Relaxed structures: Hf2CSe

In Hf2CSe, every C atom was replaced by B, N or O. Each began in the structure of Hf2CSe, and the atoms and the lattice relaxed within its symmetry.

Hf2CSe (R3m), relaxed in optB88-vdW (VASP):
{"group": "R3m", "cell": {"a": 3.418, "c": 18.897}, "sites": [["C", "3a", 0, 0, 0.599], ["Hf", "3a", 0, 0, 0.206], ["Hf", "3a", 0, 0, 0.9999], ["Se", "3a", 0, 0, 0.7692]]}

Hf2CSe (R3m), relaxed in TM (VASP):
{"group": "R3m", "cell": {"a": 3.384, "c": 18.743}, "sites": [["C", "3a", 0, 0, 0.5994], ["Hf", "3a", 0, 0, 0.0001], ["Hf", "3a", 0, 0, 0.2056], ["Se", "3a", 0, 0, 0.7691]]}

Hf2BSe (R3m), relaxed in optB88-vdW (VASP):
{"group": "R3m", "cell": {"a": 3.521, "c": 19.051}, "sites": [["B", "3a", 0, 0, 0.4002], ["Hf", "3a", 0, 0, 0.7959], ["Hf", "3a", 0, 0, 0.9986], ["Se", "3a", 0, 0, 0.2311]]}

Hf2BSe (R3m), relaxed in r2SCAN (our DFT code):
{"group": "R3m", "cell": {"a": 3.516, "c": 18.978}, "sites": [["B", "3a", 0, 0, 0.4003], ["Hf", "3a", 0, 0, 0.796], ["Hf", "3a", 0, 0, 0.9984], ["Se", "3a", 0, 0, 0.2311]]}

Hf2BSe (R3m), relaxed in TM (VASP):
{"group": "R3m", "cell": {"a": 3.485, "c": 18.874}, "sites": [["B", "3a", 0, 0, 0.4], ["Hf", "3a", 0, 0, 0.7964], ["Hf", "3a", 0, 0, 0.9983], ["Se", "3a", 0, 0, 0.2311]]}

Hf2BSe (R3m), relaxed in HSE06 (our DFT code):
{"group": "R3m", "cell": {"a": 3.517, "c": 18.962}, "sites": [["B", "3a", 0, 0, 0.5998], ["Hf", "3a", 0, 0, 0.0017], ["Hf", "3a", 0, 0, 0.204], ["Se", "3a", 0, 0, 0.7687]]}

Hf2NSe (R3m), relaxed in optB88-vdW (VASP):
{"group": "R3m", "cell": {"a": 3.372, "c": 18.895}, "sites": [["Hf", "3a", 0, 0, 0.2063], ["Hf", "3a", 0, 0, 0.9981], ["N", "3a", 0, 0, 0.6004], ["Se", "3a", 0, 0, 0.7694]]}

Hf2NSe (R3m), relaxed in r2SCAN (our DFT code):
{"group": "R3m", "cell": {"a": 3.367, "c": 18.79}, "sites": [["Hf", "3a", 0, 0, 0.0016], ["Hf", "3a", 0, 0, 0.7937], ["N", "3a", 0, 0, 0.4], ["Se", "3a", 0, 0, 0.2304]]}

Hf2NSe (R3m), relaxed in TM (VASP):
{"group": "R3m", "cell": {"a": 3.326, "c": 18.854}, "sites": [["Hf", "3a", 0, 0, 0.0011], ["Hf", "3a", 0, 0, 0.7948], ["N", "3a", 0, 0, 0.399], ["Se", "3a", 0, 0, 0.2309]]}

Hf2NSe (R3m), relaxed in HSE06 (our DFT code):
{"group": "R3m", "cell": {"a": 3.348, "c": 18.868}, "sites": [["Hf", "3a", 0, 0, 0.0012], ["Hf", "3a", 0, 0, 0.7944], ["N", "3a", 0, 0, 0.3994], ["Se", "3a", 0, 0, 0.2307]]}

Hf2OSe (R3m), unstable to distortion according to a learned potential, relaxed in optB88-vdW (VASP):
{"group": "R3m", "cell": {"a": 3.268, "c": 20.104}, "sites": [["Hf", "3a", 0, 0, 0.8023], ["Hf", "3a", 0, 0, 0.9952], ["O", "3a", 0, 0, 0.3958], ["Se", "3a", 0, 0, 0.2326]]}

Hf2OSe (R3m), unstable to distortion according to a learned potential, relaxed in r2SCAN (our DFT code):
{"group": "R3m", "cell": {"a": 3.248, "c": 20.163}, "sites": [["Hf", "3a", 0, 0, 0.0061], ["Hf", "3a", 0, 0, 0.1964], ["O", "3a", 0, 0, 0.6046], ["Se", "3a", 0, 0, 0.7671]]}

Hf2OSe (R3m), unstable to distortion according to a learned potential, relaxed in TM (VASP):
{"group": "R3m", "cell": {"a": 3.252, "c": 19.733}, "sites": [["Hf", "3a", 0, 0, 0.8022], ["Hf", "3a", 0, 0, 0.9952], ["O", "3a", 0, 0, 0.396], ["Se", "3a", 0, 0, 0.2325]]}

Hf2OSe (R3m), unstable to distortion according to a learned potential, relaxed in HSE06 (our DFT code):
{"group": "R3m", "cell": {"a": 3.249, "c": 20.072}, "sites": [["Hf", "3a", 0, 0, 0.0057], ["Hf", "3a", 0, 0, 0.1966], ["O", "3a", 0, 0, 0.6047], ["Se", "3a", 0, 0, 0.7672]]}

Hf2BSe (R3m), held on the lattice of Hf2CSe, relaxed in PBEsol (our DFT code):
{"group": "R3m", "cell": {"a": 3.379, "c": 18.707}, "sites": [["B", "3a", 0, 0, 0.3997], ["Hf", "3a", 0, 0, 0.7976], ["Hf", "3a", 0, 0, 0.9975], ["Se", "3a", 0, 0, 0.231]]}

Hf2BSe (R3m), held on the lattice of Hf2CSe, relaxed in optB88-vdW (VASP):
{"group": "R3m", "cell": {"a": 3.418, "c": 18.898}, "sites": [["B", "3a", 0, 0, 0.3999], ["Hf", "3a", 0, 0, 0.7969], ["Hf", "3a", 0, 0, 0.9981], ["Se", "3a", 0, 0, 0.231]]}

Hf2BSe (R3m), held on the lattice of Hf2CSe, relaxed in r2SCAN (our DFT code):
{"group": "R3m", "cell": {"a": 3.415, "c": 18.8}, "sites": [["B", "3a", 0, 0, 0.3999], ["Hf", "3a", 0, 0, 0.797], ["Hf", "3a", 0, 0, 0.9979], ["Se", "3a", 0, 0, 0.231]]}

Hf2BSe (R3m), held on the lattice of Hf2CSe, relaxed in TM (VASP):
{"group": "R3m", "cell": {"a": 3.384, "c": 18.743}, "sites": [["B", "3a", 0, 0, 0.3997], ["Hf", "3a", 0, 0, 0.7973], ["Hf", "3a", 0, 0, 0.9978], ["Se", "3a", 0, 0, 0.2311]]}

Hf2BSe (R3m), held on the lattice of Hf2CSe, relaxed in HSE06 (our DFT code):
{"group": "R3m", "cell": {"a": 3.409, "c": 18.792}, "sites": [["B", "3a", 0, 0, 0.3998], ["Hf", "3a", 0, 0, 0.797], ["Hf", "3a", 0, 0, 0.9978], ["Se", "3a", 0, 0, 0.2312]]}
